Ti2Fe4AlGa (Pmma)

Ti2Fe4AlGa was derived from TiFe2Al (P4/mmm) by making a 2 + 2 superlattice of Al and Ga (110) planes.

The geometry is from PBEsol (VASP, 450 eV cutoff) under symmetry constraints. Values from the machine-learned potential PET-OMat-S follow a separate relaxation.

Computing times, on virtual CPUs of a shared AMD EPYC server
Method | k-points | One run
PBEsol (VASP) | 7×5×4 | not given
r2SCAN (our DFT code) | 7×5×4 | 86 s on 2 CPUs
PET-OMat-S | n/a | under 1 s on 1 CPU
PBEsol+DMFT (w2dynamics) | 8×6×4 | not given
One run is the wall time to compute the 16-atom cell from scratch, at fixed geometry with those k-points, plus any analysis of its bands, orbitals and charges, which differs between methods. DMFT's k-points and times are for primitive cells, which can have fewer atoms, and one run covers its bands and all the iterations of its loop.

The density of states is a broadened average over interpolated bands, and can be 20% or more from the value at the Fermi level itself. Bulk Ti2Fe4AlGa (2 + 2 superlattice) was computed with parallel spins. At its relaxed geometry under PBEsol, the lower of two antiparallel starts ends within 15 meV per magnetic atom, so the true order is left open. The k-mesh alone can make changes of about 3% in the density of states, so its trend here is hardly resolved.

The crystal is orthorhombic, Pmma (No. 51), with a = 4.104 Å, b = 5.677 Å, c = 8.209 Å. Its sites are Ga 2e (1/4, 0, 0.371); Al 2e (3/4, 0, 0.122); Ti 2f (1/4, 1/2, 0.375), 2f (3/4, 1/2, 0.125); Fe 4k (1/4, 0.245, 0.624), 4k (1/4, 0.251, 0.125).

Property | PBEsol | PET-OMat-S
Formation energy (eV/atom) | −0.408 | −0.346
Spin moment per atom (μB) | 0.13 | n/a
Volume per atom (Å³) | 11.96 | 12.49
Bulk modulus (GPa) | n/a | 150
Density of states within 0.4 eV of E_F (states/eV per atom) | 1.11 | n/a

It has no band gap in PBEsol, and the states at the Fermi level are mainly Fe d. r2SCAN-L in the program VASP has no result, as it failed a test of convergence. The hybrid HSE06 in our DFT code has no result, as its electronic state failed the program's own checks. Dynamical mean-field theory (PBEsol+DMFT in w2dynamics; U = 6.6 eV and J = 0.82 eV on Fe d; U = 3.7 eV and J = 0.57 eV on Ti d) describes the paramagnet at 600 K. Such results depend on U and J. The paramagnet is a Fermi liquid. It has a mass enhancement of 1.5 and no large unscreened d moment.

At 0 K, PET-OMat-S finds no imaginary vibration in a supercell of 64 atoms.